Relaxed structures: SiTe2

One point defect at a time was put into a sheet of SiTe2: Si vacancy; Te vacancy; Si-on-Te antisite. The perfect cell has 36 atoms. Its lattice was held, and the atoms relaxed.

A sheet of SiTe2, relaxed in PBE (GPAW):
36
Lattice="0 13.1147 0 -11.3577 -6.5574 0 0 0 16.2753" pbc="T T F"
Te -7.572 -4.372 6.509
Te -9.465 -1.093 6.509
Te -5.679 -1.093 6.509
Te -1.893 -1.093 6.509
Te -7.572 2.186 6.509
Te -3.786 2.186 6.509
Te 0 2.186 6.509
Te -9.465 5.464 6.509
Te -5.679 5.464 6.509
Te -1.893 5.464 6.509
Te -3.786 8.743 6.509
Te 0 8.743 6.509
Si -9.465 -3.279 8.138
Si -5.679 -3.279 8.138
Si -7.572 0 8.138
Si -3.786 0 8.138
Si 0 0 8.138
Si -9.465 3.279 8.138
Si -5.679 3.279 8.138
Si -1.893 3.279 8.138
Si -7.572 6.557 8.138
Si -3.786 6.557 8.138
Si 0 6.557 8.138
Si -1.893 9.836 8.138
Te -9.465 -5.464 9.766
Te -7.572 -2.186 9.766
Te -3.786 -2.186 9.766
Te -9.465 1.093 9.766
Te -5.679 1.093 9.766
Te -1.893 1.093 9.766
Te -7.572 4.372 9.766
Te -3.786 4.372 9.766
Te 0 4.372 9.766
Te -5.679 7.65 9.766
Te -1.893 7.65 9.766
Te 0 10.929 9.766

A neutral Si vacancy in a sheet of SiTe2, 36-atom cell, relaxed in PBE (GPAW):
35
Lattice="0 13.1147 0 -11.3577 -6.5574 0 0 0 16.2753" pbc="T T F"
Te -1.982 -1.144 6.445
Te 0 2.289 6.445
Te -9.376 5.413 6.445
Te -7.565 -4.368 6.506
Te -9.458 -1.132 6.517
Te -5.648 -1.067 6.517
Te -7.609 2.2 6.517
Te -3.793 2.19 6.506
Te -1.9 5.425 6.517
Te -5.71 5.49 6.517
Te 0 8.735 6.506
Te -3.749 8.757 6.517
Si -9.505 -3.348 8.138
Si -5.679 -3.279 8.138
Si -7.572 0 8.138
Si -3.706 0 8.138
Si -1.853 3.21 8.138
Si -9.505 3.348 8.138
Si -5.679 3.279 8.138
Si -7.651 6.557 8.138
Si -3.786 6.557 8.138
Si 0 6.557 8.138
Si -1.853 9.905 8.138
Te -9.376 -5.413 9.83
Te -7.609 -2.2 9.758
Te -3.793 -2.19 9.77
Te -9.458 1.132 9.758
Te -5.648 1.067 9.758
Te -1.982 1.144 9.83
Te -7.565 4.368 9.77
Te -3.749 4.358 9.758
Te 0 4.379 9.77
Te -5.71 7.625 9.758
Te -1.9 7.69 9.758
Te 0 10.826 9.83

A neutral Te vacancy in a sheet of SiTe2, 36-atom cell, relaxed in PBE (GPAW):
35
Lattice="0 13.1147 0 -11.3577 -6.5574 0 0 0 16.2753" pbc="T T F"
Te -7.639 -4.338 6.517
Te -9.469 -1.168 6.517
Te -5.659 -1.081 6.505
Te -1.831 -1.052 6.517
Te -7.572 2.186 6.478
Te -3.719 2.219 6.517
Te -1.888 5.39 6.517
Te -9.527 5.506 6.517
Te -5.699 5.476 6.505
Te -3.786 8.743 6.478
Te 0 8.72 6.505
Si -7.542 0.028 8.112
Si -3.765 0.012 8.118
Si -9.455 3.239 8.112
Si -5.718 3.29 8.112
Si 0 6.533 8.118
Si -7.593 6.569 8.118
Si -3.815 6.586 8.112
Si -5.64 9.847 8.112
Si -1.903 9.796 8.112
Si -9.264 -3.163 8.292
Si -2.093 3.394 8.292
Si 0 12.883 8.292
Te -9.519 -5.433 9.714
Te -9.446 1.072 9.731
Te -5.67 1.12 9.731
Te -1.839 1.124 9.714
Te 0 4.309 9.714
Te -7.599 4.365 9.731
Te -1.912 7.63 9.731
Te -5.687 7.677 9.731
Te -3.759 10.923 9.731
Te -7.467 -2.125 9.813
Te -3.891 4.432 9.813
Te 0 10.808 9.813

A neutral Si-on-Te antisite in a sheet of SiTe2, 36-atom cell, relaxed in PBE (GPAW):
36
Lattice="0 13.1147 0 -11.3577 -6.5574 0 0 0 16.2753" pbc="T T F"
Te -2.006 -1.067 6.4
Te -9.544 -1.008 6.4
Te -3.82 2.074 6.4
Te -9.351 5.491 6.4
Te -1.813 5.55 6.4
Te -7.538 8.632 6.4
Te -5.741 -1.129 6.494
Te -7.572 2.186 6.502
Te -5.616 5.428 6.494
Te -3.786 8.743 6.502
Te 0 8.815 6.494
Si -9.386 -3.233 7.744
Si -1.972 3.324 7.744
Si 0 13.024 7.744
Si -7.625 -0.007 8.105
Si -3.835 -0.029 8.112
Si -5.646 3.236 8.105
Si -9.444 3.328 8.105
Si -7.522 6.529 8.112
Si -3.733 6.55 8.105
Si 0 6.615 8.112
Si -5.712 9.793 8.105
Si -1.914 9.886 8.105
Si 0 2.186 8.648
Te -7.863 -2.354 9.634
Te -3.495 4.204 9.634
Te 0 11.265 9.634
Te -3.867 -2.188 9.726
Te -5.721 1.024 9.726
Te -9.503 1.164 9.726
Te -7.491 4.369 9.726
Te -5.636 7.581 9.726
Te -1.855 7.721 9.726
Te -2.118 0.963 9.987
Te 0 4.632 9.987
Te -9.239 7.52 9.987
